Relaxed structures: Ge6Sn2Se7Te

Biaxial strain was applied to Ge6Sn2Se7Te in the (001) plane. Positive strain is tensile. Indices refer to the conventional cell of the ordered crystal (Pm). The atoms and the rest of the lattice relaxed, so that the only stress is the imposed one.

Ge6Sn2Se7Te (Pm), relaxed in r2SCAN (VASP):
{"group": "Pm", "cell": {"a": 9.954, "b": 4.029, "c": 10.858, "beta": 111.05}, "sites": [["Ge", "1a", 0.0022, 0, 0.9839], ["Ge", "1a", 0.244, 0, 0.7307], ["Ge", "1a", 0.4924, 0, 0.4675], ["Ge", "1b", 0.13, 0.5, 0.3501], ["Ge", "1b", 0.3676, 0.5, 0.0942], ["Ge", "1b", 0.6361, 0.5, 0.8707], ["Se", "1a", 0.0077, 0, 0.5173], ["Se", "1a", 0.2525, 0, 0.2713], ["Se", "1a", 0.4865, 0, 0.0125], ["Se", "1a", 0.7538, 0, 0.7888], ["Se", "1b", 0.1206, 0.5, 0.8965], ["Se", "1b", 0.612, 0.5, 0.3852], ["Se", "1b", 0.8894, 0.5, 0.1428], ["Sn", "1a", 0.7497, 0, 0.2342], ["Sn", "1b", 0.8737, 0.5, 0.6109], ["Te", "1b", 0.3818, 0.5, 0.6434]]}

Ge6Sn2Se7Te (Pm), -1.5% biaxial strain in the (001) plane, relaxed in r2SCAN (VASP):
{"group": "Pm", "cell": {"a": 9.808, "b": 3.968, "c": 11.178, "beta": 111.3}, "sites": [["Ge", "1a", 0.0046, 0, 0.984], ["Ge", "1a", 0.2418, 0, 0.7269], ["Ge", "1a", 0.4946, 0, 0.4674], ["Ge", "1b", 0.1292, 0.5, 0.3504], ["Ge", "1b", 0.3651, 0.5, 0.091], ["Ge", "1b", 0.6352, 0.5, 0.8726], ["Se", "1a", 0.0062, 0, 0.5175], ["Se", "1a", 0.2545, 0, 0.2758], ["Se", "1a", 0.4866, 0, 0.0125], ["Se", "1a", 0.7563, 0, 0.7952], ["Se", "1b", 0.1205, 0.5, 0.8957], ["Se", "1b", 0.6123, 0.5, 0.384], ["Se", "1b", 0.8906, 0.5, 0.1434], ["Sn", "1a", 0.7488, 0, 0.2314], ["Sn", "1b", 0.8697, 0.5, 0.6074], ["Te", "1b", 0.3841, 0.5, 0.6448]]}

Ge6Sn2Se7Te (Pm), -1.5% biaxial strain in the (001) plane, relaxed in PBEsol (GPAW) (doubtful: it relaxed to a cell whose proportions differ from the given one's by over 8%):
{"group": "Pm", "cell": {"a": 9.716, "b": 3.959, "c": 10.218, "beta": 109.84}, "sites": [["Ge", "1a", 0.2419, 0, 0.7446], ["Ge", "1a", 0.4922, 0, 0.4774], ["Ge", "1a", 0.9999, 0, 0.9895], ["Ge", "1b", 0.1292, 0.5, 0.358], ["Ge", "1b", 0.3702, 0.5, 0.1073], ["Ge", "1b", 0.6326, 0.5, 0.877], ["Se", "1a", 0.0114, 0, 0.5072], ["Se", "1a", 0.2536, 0, 0.2621], ["Se", "1a", 0.4881, 0, 0.0049], ["Se", "1a", 0.7495, 0, 0.7768], ["Se", "1b", 0.1251, 0.5, 0.8909], ["Se", "1b", 0.6139, 0.5, 0.3794], ["Se", "1b", 0.8891, 0.5, 0.1303], ["Sn", "1a", 0.7496, 0, 0.2393], ["Sn", "1b", 0.8749, 0.5, 0.6174], ["Te", "1b", 0.3788, 0.5, 0.6379]]}

Ge6Sn2Se7Te (Pm), +1.5% biaxial strain in the (001) plane, relaxed in r2SCAN (VASP):
{"group": "Pm", "cell": {"a": 10.099, "b": 4.089, "c": 10.666, "beta": 111.08}, "sites": [["Ge", "1a", 0.0017, 0, 0.9835], ["Ge", "1a", 0.2469, 0, 0.7333], ["Ge", "1a", 0.4917, 0, 0.4666], ["Ge", "1b", 0.1312, 0.5, 0.3508], ["Ge", "1b", 0.3696, 0.5, 0.0962], ["Ge", "1b", 0.6381, 0.5, 0.87], ["Se", "1a", 0.0081, 0, 0.5174], ["Se", "1a", 0.2506, 0, 0.2695], ["Se", "1a", 0.4852, 0, 0.0125], ["Se", "1a", 0.7521, 0, 0.7855], ["Se", "1b", 0.1189, 0.5, 0.8964], ["Se", "1b", 0.6099, 0.5, 0.3843], ["Se", "1b", 0.8881, 0.5, 0.1429], ["Sn", "1a", 0.7511, 0, 0.2356], ["Sn", "1b", 0.8766, 0.5, 0.6124], ["Te", "1b", 0.3803, 0.5, 0.643]]}

Ge6Sn2Se7Te (Pm), +1.5% biaxial strain in the (001) plane, relaxed in PBEsol (GPAW):
{"group": "Pm", "cell": {"a": 9.932, "b": 4.079, "c": 10.012, "beta": 109.87}, "sites": [["Ge", "1a", 0.4779, 0, 0.4926], ["Ge", "1a", 0.749, 0, 0.2461], ["Ge", "1a", 0.9906, 0, 0.0007], ["Ge", "1b", 0.1115, 0.5, 0.3757], ["Ge", "1b", 0.3591, 0.5, 0.132], ["Ge", "1b", 0.8758, 0.5, 0.6366], ["Se", "1a", 0.0049, 0, 0.4859], ["Se", "1a", 0.2589, 0, 0.2499], ["Se", "1a", 0.5066, 0, 0.011], ["Se", "1a", 0.7706, 0, 0.7451], ["Se", "1b", 0.1292, 0.5, 0.8855], ["Se", "1b", 0.3777, 0.5, 0.6096], ["Se", "1b", 0.8905, 0.5, 0.1221], ["Sn", "1a", 0.2413, 0, 0.7519], ["Sn", "1b", 0.6197, 0.5, 0.8801], ["Te", "1b", 0.6367, 0.5, 0.3751]]}

Ge6Sn2Se7Te (Pm), +3% biaxial strain in the (001) plane, relaxed in r2SCAN (VASP) (doubtful):
{"group": "Pm", "cell": {"a": 9.878, "b": 4.149, "c": 10.244, "beta": 109.13}, "sites": [["Ge", "1a", 0.0086, 0, 0.0275], ["Ge", "1a", 0.5044, 0, 0.5183], ["Ge", "1a", 0.7657, 0, 0.2635], ["Ge", "1b", 0.1268, 0.5, 0.391], ["Ge", "1b", 0.3641, 0.5, 0.1366], ["Ge", "1b", 0.876, 0.5, 0.6431], ["Se", "1a", 0.2464, 0, 0.2314], ["Se", "1a", 0.496, 0, 0.9956], ["Se", "1a", 0.748, 0, 0.7224], ["Se", "1a", 0.9998, 0, 0.4762], ["Se", "1b", 0.1067, 0.5, 0.8602], ["Se", "1b", 0.373, 0.5, 0.603], ["Se", "1b", 0.8873, 0.5, 0.1179], ["Sn", "1a", 0.2461, 0, 0.7613], ["Sn", "1b", 0.6287, 0.5, 0.8935], ["Te", "1b", 0.6224, 0.5, 0.3583]]}

Ge6Sn2Se7Te (Pm), +3% biaxial strain in the (001) plane, relaxed in PBEsol (GPAW):
{"group": "Pm", "cell": {"a": 9.677, "b": 4.139, "c": 10.162, "beta": 109.14}, "sites": [["Ge", "1a", 0.0076, 0, 0.0226], ["Ge", "1a", 0.5017, 0, 0.5135], ["Ge", "1a", 0.764, 0, 0.2575], ["Ge", "1b", 0.1253, 0.5, 0.3867], ["Ge", "1b", 0.3626, 0.5, 0.1329], ["Ge", "1b", 0.8765, 0.5, 0.6374], ["Se", "1a", 0.247, 0, 0.2361], ["Se", "1a", 0.4981, 0, 0.0023], ["Se", "1a", 0.7501, 0, 0.7243], ["Se", "1a", 0.9996, 0, 0.4797], ["Se", "1b", 0.1099, 0.5, 0.8687], ["Se", "1b", 0.3729, 0.5, 0.6058], ["Se", "1b", 0.8861, 0.5, 0.1212], ["Sn", "1a", 0.2466, 0, 0.7603], ["Sn", "1b", 0.628, 0.5, 0.8893], ["Te", "1b", 0.6239, 0.5, 0.3618]]}

Ge6Sn2Se7Te (Pm), +3% biaxial strain in the (001) plane, other dimensions held, relaxed in r2SCAN (VASP):
{"group": "Pm", "cell": {"a": 10.251, "b": 4.149, "c": 10.907, "beta": 111.59}, "sites": [["Ge", "1a", 0.2453, 0, 0.7229], ["Ge", "1a", 0.4921, 0, 0.4542], ["Ge", "1a", 0.9996, 0, 0.9673], ["Ge", "1b", 0.1551, 0.5, 0.3799], ["Ge", "1b", 0.3932, 0.5, 0.1183], ["Ge", "1b", 0.6613, 0.5, 0.8956], ["Se", "1a", 0.0076, 0, 0.5291], ["Se", "1a", 0.2475, 0, 0.283], ["Se", "1a", 0.4915, 0, 0.0265], ["Se", "1a", 0.7504, 0, 0.7951], ["Se", "1b", 0.0953, 0.5, 0.8709], ["Se", "1b", 0.5847, 0.5, 0.3542], ["Se", "1b", 0.8658, 0.5, 0.1213], ["Sn", "1a", 0.7561, 0, 0.2285], ["Sn", "1b", 0.8847, 0.5, 0.6243], ["Te", "1b", 0.3699, 0.5, 0.6289]]}

Ge6Sn2Se7Te (Pm), +3% biaxial strain in the (001) plane, other dimensions held, relaxed in PBEsol (GPAW):
{"group": "Pm", "cell": {"a": 10.098, "b": 4.139, "c": 10.16, "beta": 110.32}, "sites": [["Ge", "1a", 0.4707, 0, 0.4901], ["Ge", "1a", 0.7462, 0, 0.2495], ["Ge", "1a", 0.9849, 0, 0.9998], ["Ge", "1b", 0.114, 0.5, 0.3839], ["Ge", "1b", 0.3658, 0.5, 0.1409], ["Ge", "1b", 0.8814, 0.5, 0.6493], ["Se", "1a", 0.0067, 0, 0.4837], ["Se", "1a", 0.2623, 0, 0.2467], ["Se", "1a", 0.5087, 0, 0.008], ["Se", "1a", 0.7733, 0, 0.7457], ["Se", "1b", 0.1281, 0.5, 0.8772], ["Se", "1b", 0.372, 0.5, 0.5994], ["Se", "1b", 0.8876, 0.5, 0.1128], ["Sn", "1a", 0.2403, 0, 0.7547], ["Sn", "1b", 0.6213, 0.5, 0.8861], ["Te", "1b", 0.6368, 0.5, 0.3722]]}
